Relaxed structures: In2NAs

In In2NAs, a fraction x of the In atoms was replaced by Ga. Every composition used one cell of 8 atoms with 4 of these sites, and the atoms and the lattice relaxed.

In2NAs (Pmc21), relaxed in PBEsol (VASP):
{"group": "Pmc2_1", "cell": {"a": 3.888, "b": 6.788, "c": 6.379}, "sites": [["As", "2b", 0.5, 0.1725, 0.6246], ["In", "2a", 0, 0.3705, 0.4605], ["In", "2b", 0.5, 0.2059, 0.0345], ["N", "2a", 0, 0.3462, 0.1204]]}

In3GaN2As2 (Pm), relaxed in PBEsol (VASP):
{"group": "Pm", "cell": {"a": 6.33, "b": 3.741, "c": 6.687, "beta": 90.94}, "sites": [["As", "1b", 0.1473, 0.5, 0.1705], ["As", "1b", 0.6232, 0.5, 0.8513], ["Ga", "1b", 0.532, 0.5, 0.212], ["In", "1a", 0.4601, 0, 0.6281], ["In", "1a", 0.9562, 0, 0.36], ["In", "1b", 0.031, 0.5, 0.796], ["N", "1a", 0.1184, 0, 0.6478], ["N", "1a", 0.6119, 0, 0.3344]]}

InGaNAs (Pmc21), relaxed in PBEsol (VASP):
{"group": "Pmc2_1", "cell": {"a": 3.57, "b": 6.589, "c": 6.286}, "sites": [["As", "2b", 0.5, 0.1454, 0.6468], ["Ga", "2b", 0.5, 0.2109, 0.03], ["In", "2a", 0, 0.3626, 0.4546], ["N", "2a", 0, 0.3393, 0.1085]]}
